Relaxed structures: SbNS2Cl6

Hydrostatic pressure was applied to SbNS2Cl6. The atoms and the lattice relaxed at each pressure.

SbNS2Cl6 (Immm), relaxed in rVV10 (our DFT code):
{"group": "Immm", "cell": {"a": 7.015, "b": 7.892, "c": 9.173}, "sites": [["Cl", "4g", 0, 0.3066, 0], ["Cl", "8m", 0.25, 0, 0.1858], ["N", "2c", 0, 0, 0.5], ["S", "4h", 0, 0.1913, 0.5], ["Sb", "2a", 0, 0, 0]]}

SbNS2Cl6 (Immm), relaxed in r2SCAN+D3(BJ) (our DFT code):
{"group": "Immm", "cell": {"a": 7.02, "b": 7.909, "c": 9.2}, "sites": [["Cl", "4g", 0, 0.3005, 0], ["Cl", "8m", 0.2441, 0, 0.1823], ["N", "2c", 0, 0, 0.5], ["S", "4h", 0, 0.1887, 0.5], ["Sb", "2a", 0, 0, 0]]}

SbNS2Cl6 (Immm), relaxed in PBEsol+D3 (SIESTA):
{"group": "Immm", "cell": {"a": 6.931, "b": 7.788, "c": 9.056}, "sites": [["Cl", "4g", 0, 0.3105, 0], ["Cl", "8m", 0.2469, 0.5, 0.3125], ["N", "2c", 0, 0, 0.5], ["S", "4h", 0, 0.1956, 0.5], ["Sb", "2a", 0, 0, 0]]}

SbNS2Cl6 (Immm), at 0.5 GPa, relaxed in HSE06+D3 (VASP):
{"group": "Immm", "cell": {"a": 7.063, "b": 7.93, "c": 9.307}, "sites": [["Cl", "4g", 0, 0.298, 0], ["Cl", "8m", 0.2409, 0, 0.179], ["N", "2c", 0, 0, 0.5], ["S", "4h", 0, 0.1859, 0.5], ["Sb", "2a", 0, 0, 0]]}

SbNS2Cl6 (Immm), at 0.5 GPa, relaxed in rVV10 (our DFT code):
{"group": "Immm", "cell": {"a": 6.962, "b": 7.837, "c": 9.056}, "sites": [["Cl", "4g", 0, 0.3081, 0], ["Cl", "8m", 0.2481, 0.5, 0.3123], ["N", "2c", 0, 0, 0.5], ["S", "4h", 0, 0.1926, 0.5], ["Sb", "2a", 0, 0, 0]]}

SbNS2Cl6 (Immm), at 0.5 GPa, relaxed in r2SCAN+D3(BJ) (our DFT code):
{"group": "Immm", "cell": {"a": 6.955, "b": 7.84, "c": 9.07}, "sites": [["Cl", "4g", 0, 0.3026, 0], ["Cl", "8m", 0.2464, 0, 0.1845], ["N", "2c", 0, 0, 0.5], ["S", "4h", 0, 0.1903, 0.5], ["Sb", "2a", 0, 0, 0]]}

SbNS2Cl6 (Immm), at 0.5 GPa, relaxed in PBEsol+D3 (SIESTA):
{"group": "Immm", "cell": {"a": 6.887, "b": 7.735, "c": 8.948}, "sites": [["Cl", "4g", 0, 0.312, 0], ["Cl", "8m", 0.2452, 0.5, 0.3106], ["N", "2c", 0, 0, 0.5], ["S", "4h", 0, 0.1969, 0.5], ["Sb", "2a", 0, 0, 0]]}

SbNS2Cl6 (Immm), at 1 GPa, relaxed in HSE06+D3 (VASP):
{"group": "Immm", "cell": {"a": 6.987, "b": 7.854, "c": 9.168}, "sites": [["Cl", "4g", 0, 0.3004, 0], ["Cl", "8m", 0.2435, 0, 0.1814], ["N", "2c", 0, 0, 0.5], ["S", "4h", 0, 0.1877, 0.5], ["Sb", "2a", 0, 0, 0]]}

SbNS2Cl6 (Immm), at 1 GPa, relaxed in rVV10 (our DFT code):
{"group": "Immm", "cell": {"a": 6.918, "b": 7.79, "c": 8.961}, "sites": [["Cl", "4g", 0, 0.3093, 0], ["Cl", "8m", 0.2465, 0.5, 0.3107], ["N", "2c", 0, 0, 0.5], ["S", "4h", 0, 0.1937, 0.5], ["Sb", "2a", 0, 0, 0]]}

SbNS2Cl6 (Immm), at 1 GPa, relaxed in r2SCAN+D3(BJ) (our DFT code):
{"group": "Immm", "cell": {"a": 6.902, "b": 7.785, "c": 8.966}, "sites": [["Cl", "4g", 0, 0.3041, 0], ["Cl", "8m", 0.2483, 0, 0.1863], ["N", "2c", 0, 0, 0.5], ["S", "4h", 0, 0.1916, 0.5], ["Sb", "2a", 0, 0, 0]]}

SbNS2Cl6 (Immm), at 1 GPa, relaxed in PBEsol+D3 (SIESTA):
{"group": "Immm", "cell": {"a": 6.846, "b": 7.689, "c": 8.855}, "sites": [["Cl", "4g", 0, 0.3133, 0], ["Cl", "8m", 0.2437, 0.5, 0.3091], ["N", "2c", 0, 0, 0.5], ["S", "4h", 0, 0.198, 0.5], ["Sb", "2a", 0, 0, 0]]}

SbNS2Cl6 (Immm), at 1.5 GPa, relaxed in HSE06+D3 (VASP):
{"group": "Immm", "cell": {"a": 6.927, "b": 7.79, "c": 9.053}, "sites": [["Cl", "4g", 0, 0.3023, 0], ["Cl", "8m", 0.2457, 0, 0.1833], ["N", "2c", 0, 0, 0.5], ["S", "4h", 0, 0.1891, 0.5], ["Sb", "2a", 0, 0, 0]]}

SbNS2Cl6 (Immm), at 1.5 GPa, relaxed in rVV10 (our DFT code):
{"group": "Immm", "cell": {"a": 6.879, "b": 7.751, "c": 8.879}, "sites": [["Cl", "4g", 0, 0.3103, 0], ["Cl", "8m", 0.2452, 0.5, 0.3093], ["N", "2c", 0, 0, 0.5], ["S", "4h", 0, 0.1946, 0.5], ["Sb", "2a", 0, 0, 0]]}

SbNS2Cl6 (Immm), at 1.5 GPa, relaxed in r2SCAN+D3(BJ) (our DFT code):
{"group": "Immm", "cell": {"a": 6.857, "b": 7.738, "c": 8.879}, "sites": [["Cl", "4g", 0, 0.3054, 0], ["Cl", "8m", 0.2499, 0, 0.1878], ["N", "2c", 0, 0, 0.5], ["S", "4h", 0, 0.1927, 0.5], ["Sb", "2a", 0, 0, 0]]}

SbNS2Cl6 (Immm), at 1.5 GPa, relaxed in PBEsol+D3 (SIESTA):
{"group": "Immm", "cell": {"a": 6.812, "b": 7.65, "c": 8.776}, "sites": [["Cl", "4g", 0, 0.3143, 0], ["Cl", "8m", 0.2424, 0.5, 0.3078], ["N", "2c", 0, 0, 0.5], ["S", "4h", 0, 0.199, 0.5], ["Sb", "2a", 0, 0, 0]]}

SbNS2Cl6 (Immm), at 2 GPa, relaxed in rVV10 (our DFT code):
{"group": "Immm", "cell": {"a": 6.845, "b": 7.716, "c": 8.808}, "sites": [["Cl", "4g", 0, 0.3111, 0], ["Cl", "8m", 0.244, 0.5, 0.3082], ["N", "2c", 0, 0, 0.5], ["S", "4h", 0, 0.1954, 0.5], ["Sb", "2a", 0, 0, 0]]}

SbNS2Cl6 (Immm), at 2 GPa, relaxed in PBEsol+D3 (SIESTA):
{"group": "Immm", "cell": {"a": 6.782, "b": 7.614, "c": 8.708}, "sites": [["Cl", "4g", 0, 0.3152, 0], ["Cl", "8m", 0.2412, 0.5, 0.3066], ["N", "2c", 0, 0, 0.5], ["S", "4h", 0, 0.1999, 0.5], ["Sb", "2a", 0, 0, 0]]}
